Relaxed structures: ZrS2

In a sheet of ZrS2, every S atom was replaced by O, Se or Te. Each began in the structure of ZrS2, and the atoms and the in-plane lattice relaxed within its symmetry.

A sheet of ZrO2, relaxed in r2SCAN (VASP):
3
Lattice="3.2695 0 0 -1.6348 2.8315 0 0 0 15.4111" pbc="T T F"
O 1.635 0.944 6.751
Zr 0 0 7.706
O 0 1.888 8.661

A sheet of ZrO2, relaxed in PBEsol (GPAW):
3
Lattice="3.2396 0 0 -1.6198 2.8056 0 0 0 15.4111" pbc="T T F"
O 1.62 0.935 6.749
Zr 0 0 7.706
O 0 1.87 8.663

A sheet of ZrO2, relaxed in LDA (Quantum ESPRESSO):
3
Lattice="3.2284 0 0 -1.6142 2.7959 0 0 0 15.4111" pbc="T T F"
O 1.614 0.932 6.759
Zr 0 0 7.706
O 0 1.864 8.652

A sheet of ZrTe2, relaxed in r2SCAN (VASP):
3
Lattice="4.0206 0 0 -2.0103 3.482 0 0 0 16.3298" pbc="T T F"
Te 2.01 1.161 6.402
Zr 0 0 8.165
Te 0 2.321 9.928

A sheet of ZrSe2, held on the lattice of ZrS2, relaxed in r2SCAN (VASP):
3
Lattice="3.6914 0 0 -1.8457 3.1968 0 0 0 15.9207" pbc="T T F"
Se 1.846 1.066 6.347
Zr 0 0 7.96
Se 0 2.131 9.574

A sheet of ZrSe2, held on the lattice of ZrS2, relaxed in PBEsol (GPAW):
3
Lattice="3.6316 0 0 -1.8158 3.145 0 0 0 15.9207" pbc="T T F"
Se 1.816 1.048 6.331
Zr 0 0 7.96
Se 0 2.097 9.59

A sheet of ZrSe2, held on the lattice of ZrS2, relaxed in LDA (Quantum ESPRESSO):
3
Lattice="3.607 0 0 -1.8035 3.1238 0 0 0 15.9207" pbc="T T F"
Se 1.804 1.041 6.34
Zr 0 0 7.96
Se 0 2.083 9.58
